Relaxed structures: LaFe4P12

One point defect at a time was put into LaFe4P12: P vacancy; Fe vacancy; P-on-Fe antisite. The perfect cell has 34 atoms. Its lattice was held, and the atoms relaxed.

A neutral P vacancy in LaFe4P12 (Im-3), 34-atom cell, relaxed in PBE:
33
Lattice="0 0 7.8264 -7.8264 0 0 0 -7.8264 0" pbc="T T T"
P -5.071 -6.644 0.014
P -5.071 -1.183 0.014
P -2.467 -3.913 1.127
P -7.797 -5.081 1.173
P -7.797 -2.745 1.173
Fe -1.995 -5.85 1.948
Fe -1.995 -1.977 1.948
Fe -5.907 -5.948 1.997
Fe -5.907 -1.879 1.997
P -3.936 -6.679 2.747
P -3.936 -1.147 2.747
P -6.641 0 2.767
P -1.195 0 2.75
P -6.678 -5.107 3.917
P -1.167 -5.101 3.925
La -3.886 -3.913 3.886
P -6.678 -2.719 3.917
P -1.167 -2.726 3.925
P -3.918 -6.666 5.115
P -3.918 -1.16 5.115
P -6.633 0 5.077
P -1.199 0 5.058
Fe -1.965 -5.872 5.873
Fe -5.869 -5.849 5.893
Fe -5.869 -1.978 5.893
Fe -1.965 -1.954 5.873
P -0.012 -5.073 6.64
P -5.058 -3.913 6.552
P -0.012 -2.754 6.64
P -2.739 -3.913 6.68
P -2.775 -6.639 7.82
P -2.775 -1.187 7.82
La -0.031 0 7.793

A neutral Fe vacancy in LaFe4P12 (Im-3), 34-atom cell, relaxed in PBE:
{"group": "R-3", "cell": {"a": 11.068, "c": 13.556}, "sites": [["Fe", "3a", 0, 0, 0], ["Fe", "9d", 0, 0.5, 0.5], ["Fe", "9e", 0, 0.5, 0], ["La", "6c", 0, 0, 0.2517], ["P", "18f", 0.0157, 0.1834, 0.0825], ["P", "18f", 0.017, 0.1889, 0.5813], ["P", "18f", 0.0462, 0.5999, 0.3504], ["P", "18f", 0.0494, 0.6008, 0.8501]]}

A neutral P-on-Fe antisite in LaFe4P12 (Im-3), 34-atom cell, relaxed in PBE:
{"group": "R-3", "cell": {"a": 11.068, "c": 13.556}, "sites": [["Fe", "3a", 0, 0, 0], ["Fe", "9d", 0, 0.5, 0.5], ["Fe", "9e", 0, 0.5, 0], ["La", "6c", 0, 0, 0.245], ["P", "3b", 0, 0, 0.5], ["P", "18f", 0.015, 0.1837, 0.0816], ["P", "18f", 0.0205, 0.1988, 0.5891], ["P", "18f", 0.0467, 0.5984, 0.3507], ["P", "18f", 0.0505, 0.6007, 0.8502]]}
